Relaxed structures: HfTiCl8

In HfTiCl8, one Cl atom in 24 (site 4 of 4) was replaced by S, Se or I. All runs used one cell of 30 atoms, in which the atoms and the lattice relaxed.

S substituting for Cl (site 4 of 4) in HfTiCl8 (P2), 1 in 24, spin-polarized, relaxed in PBE+D3(BJ):
30
Lattice="-1.8421 7.3039 -5.7767 -6.2805 -7.3355 -0.0023 -4.3322 7.276 5.7446" pbc="T T T"
Ti -4.535 2.435 -4.344
Cl -5.623 1.044 -3.063
Cl -5.488 4.394 -2.958
Cl -5.583 8.378 -3.036
Cl -8.886 2.755 -2.903
Cl -2.656 2.806 -2.921
Cl -2.386 6.307 -2.787
Hf -9.725 4.754 -1.471
Hf -3.569 4.814 -1.462
Cl -4.817 -1.003 -0.162
Cl -11.019 6.113 -0.075
Cl -4.747 6.318 -0.14
Cl -4.545 -4.48 0.005
Cl -7.93 -2.959 0.021
Cl -4.511 2.813 -0.003
Cl -7.827 4.379 0.035
S -4.481 10.131 0.006
Cl -7.88 11.677 0.033
Cl -7.97 1.025 0.055
Cl -7.783 8.318 0.122
Cl -1.562 1.047 0.181
Ti -2.664 2.456 1.437
Ti -8.92 2.415 1.461
Cl -9.907 1 2.806
Cl -6.987 2.819 2.849
Cl -9.867 4.37 2.773
Cl -3.546 4.426 2.771
Cl -6.75 -0.989 2.989
Cl -6.737 6.314 2.991
Hf -7.921 4.789 4.276

Se substituting for Cl (site 4 of 4) in HfTiCl8 (P2), 1 in 24, spin-polarized, relaxed in PBE+D3(BJ):
30
Lattice="-1.8534 7.3175 -5.7989 -6.2927 -7.3355 0.0064 -4.3473 7.2754 5.7451" pbc="T T T"
Ti -4.578 2.449 -4.351
Cl -5.662 1.062 -3.062
Cl -5.592 8.422 -3.062
Cl -5.51 4.409 -2.966
Cl -8.91 2.786 -2.932
Cl -2.685 2.811 -2.936
Cl -2.404 6.316 -2.81
Hf -9.754 4.787 -1.49
Hf -3.583 4.824 -1.479
Cl -4.818 -0.995 -0.162
Cl -4.767 6.328 -0.158
Cl -11.032 6.156 -0.096
Cl -4.563 -4.469 0.015
Cl -7.946 -2.945 0.003
Cl -4.517 2.83 -0.01
Cl -7.877 4.359 0.029
Se -4.623 10.053 -0.014
Cl -7.92 11.69 0.024
Cl -7.953 1.004 0.072
Cl -7.851 8.319 0.117
Cl -1.567 1.06 0.169
Ti -2.659 2.479 1.422
Ti -8.914 2.382 1.478
Cl -3.537 4.462 2.745
Cl -9.882 0.971 2.842
Cl -9.881 4.352 2.778
Cl -6.984 2.832 2.859
Cl -6.732 -0.991 3
Cl -6.761 6.322 2.989
Hf -7.94 4.794 4.275

I substituting for Cl (site 4 of 4) in HfTiCl8 (P2), 1 in 24, relaxed in PBE+D3(BJ):
30
Lattice="-1.902 7.4044 -5.8538 -6.3151 -7.3727 0.0244 -4.4353 7.3598 5.7882" pbc="T T T"
Ti -4.689 2.529 -4.366
Cl -5.661 8.524 -3.209
Cl -5.783 1.147 -3.082
Cl -9.022 2.912 -3.01
Cl -2.79 2.869 -2.953
Cl -5.594 4.491 -2.984
Cl -2.485 6.404 -2.801
Hf -9.923 4.907 -1.526
Hf -3.656 4.882 -1.495
Cl -11.122 6.374 -0.18
Cl -4.825 -0.962 -0.147
Cl -4.874 6.323 -0.141
Cl -4.599 -4.449 0.034
Cl -8.026 -2.91 -0.002
Cl -4.548 2.874 -0.03
Cl -8.074 4.377 0.027
I -4.827 10.007 -0.038
Cl -8.086 11.856 0.047
Cl -1.559 1.117 0.112
Cl -8.073 8.459 0.146
Cl -7.803 1.036 0.253
Ti -2.661 2.518 1.372
Ti -8.919 2.415 1.528
Cl -9.939 4.41 2.846
Cl -3.6 4.504 2.751
Cl -9.935 1.02 2.865
Cl -7.046 2.928 2.92
Cl -6.864 6.413 3.032
Cl -6.761 -1.007 3.067
Hf -8.043 4.903 4.345
